Relaxed structures: EuMgAl3

In EuMgAl3, a fraction x of the Mg atoms was replaced by Zn. Every composition used one cell of 10 atoms with 2 of these sites, and the atoms and the lattice relaxed.

EuMgAl3 (F222), spin-polarized, relaxed in PBEsol (our DFT code):
{"group": "F222", "cell": {"a": 6.109, "b": 6.121, "c": 11.637}, "sites": [["Al", "4c", 0.25, 0.25, 0.25], ["Al", "8g", 0, 0, 0.3916], ["Eu", "4a", 0, 0, 0], ["Mg", "4d", 0.25, 0.25, 0.75]]}

EuMgAl3 (F222), spin-polarized, relaxed in r2SCAN (our DFT code):
{"group": "F222", "cell": {"a": 6.188, "b": 6.197, "c": 11.68}, "sites": [["Al", "4c", 0.25, 0.25, 0.25], ["Al", "8g", 0, 0, 0.3907], ["Eu", "4a", 0, 0, 0], ["Mg", "4d", 0.25, 0.25, 0.75]]}

EuMgAl3 (F222), spin-polarized, relaxed in SCAN+rVV10 (VASP):
{"group": "F222", "cell": {"a": 6.129, "b": 6.139, "c": 11.621}, "sites": [["Al", "4c", 0.25, 0.25, 0.25], ["Al", "8g", 0, 0, 0.391], ["Eu", "4a", 0, 0, 0], ["Mg", "4d", 0.25, 0.25, 0.75]]}

EuMgAl3 (F222), spin-polarized, relaxed in HSE06 (our DFT code):
{"group": "F222", "cell": {"a": 6.246, "b": 6.254, "c": 11.735}, "sites": [["Al", "4c", 0.25, 0.25, 0.25], ["Al", "8g", 0, 0, 0.3901], ["Eu", "4a", 0, 0, 0], ["Mg", "4d", 0.25, 0.25, 0.75]]}

Eu2MgZnAl6 (C222), spin-polarized, relaxed in r2SCAN (our DFT code):
{"group": "C222", "cell": {"a": 6.114, "b": 11.407, "c": 6.126}, "sites": [["Al", "2b", 0, 0.5, 0], ["Al", "2d", 0, 0, 0.5], ["Al", "8l", 0.2408, 0.3622, 0.2611], ["Eu", "4k", 0.25, 0.25, 0.7523], ["Mg", "2a", 0, 0, 0], ["Zn", "2c", 0, 0.5, 0.5]]}

Eu2MgZnAl6 (C222), spin-polarized, relaxed in HSE06 (our DFT code):
{"group": "C222", "cell": {"a": 6.169, "b": 11.515, "c": 6.183}, "sites": [["Al", "2b", 0, 0.5, 0], ["Al", "2d", 0, 0, 0.5], ["Al", "8l", 0.242, 0.1377, 0.2399], ["Eu", "4k", 0.25, 0.25, 0.7484], ["Mg", "2c", 0, 0.5, 0.5], ["Zn", "2a", 0, 0, 0]]}

EuZnAl3 (F222), spin-polarized, relaxed in PBEsol (our DFT code):
{"group": "F222", "cell": {"a": 5.937, "b": 5.958, "c": 11.154}, "sites": [["Al", "4c", 0.25, 0.25, 0.25], ["Al", "8g", 0, 0, 0.3867], ["Eu", "4a", 0, 0, 0], ["Zn", "4d", 0.25, 0.25, 0.75]]}

EuZnAl3 (F222), spin-polarized, relaxed in r2SCAN (our DFT code):
{"group": "F222", "cell": {"a": 6.015, "b": 6.034, "c": 11.211}, "sites": [["Al", "4c", 0.25, 0.25, 0.25], ["Al", "8g", 0, 0, 0.3857], ["Eu", "4a", 0, 0, 0], ["Zn", "4d", 0.25, 0.25, 0.75]]}

EuZnAl3 (F222), spin-polarized, relaxed in HSE06 (our DFT code):
{"group": "F222", "cell": {"a": 6.071, "b": 6.093, "c": 11.358}, "sites": [["Al", "4c", 0.25, 0.25, 0.25], ["Al", "8g", 0, 0, 0.3861], ["Eu", "4a", 0, 0, 0], ["Zn", "4d", 0.25, 0.25, 0.75]]}
